Relaxed structures: TiPtSi

Biaxial strain was applied to TiPtSi in the (001) plane. Positive strain is tensile. Indices refer to the conventional cell of the ordered crystal (Pnma). The atoms and the rest of the lattice relaxed, so that the only stress is the imposed one.

TiPtSi (Pnma), -1.5% biaxial strain in the (001) plane, relaxed in PBEsol:
{"group": "Pnma", "cell": {"a": 6.205, "b": 3.723, "c": 7.415}, "sites": [["Pt", "4c", 0.1492, 0.25, 0.9335], ["Si", "4c", 0.2437, 0.75, 0.125], ["Ti", "4c", 0.0298, 0.25, 0.3259]]}

TiPtSi (Pnma), -3% biaxial strain in the (001) plane, relaxed in PBEsol:
{"group": "Pnma", "cell": {"a": 6.111, "b": 3.667, "c": 7.507}, "sites": [["Pt", "4c", 0.1501, 0.25, 0.9312], ["Si", "4c", 0.244, 0.75, 0.1253], ["Ti", "4c", 0.0311, 0.25, 0.3264]]}

TiPtSi (Pnma), -4.5% biaxial strain in the (001) plane, relaxed in PBEsol:
{"group": "Pnma", "cell": {"a": 6.016, "b": 3.61, "c": 7.61}, "sites": [["Pt", "4c", 0.151, 0.25, 0.9288], ["Si", "4c", 0.2443, 0.75, 0.1254], ["Ti", "4c", 0.0322, 0.25, 0.3269]]}

TiPtSi (Pnma), -4.5% biaxial strain in the (001) plane, other dimensions held, relaxed in PBEsol:
{"group": "Pnma", "cell": {"a": 6.016, "b": 3.61, "c": 7.327}, "sites": [["Pt", "4c", 0.1501, 0.25, 0.933], ["Si", "4c", 0.2464, 0.75, 0.1258], ["Ti", "4c", 0.0315, 0.25, 0.3254]]}
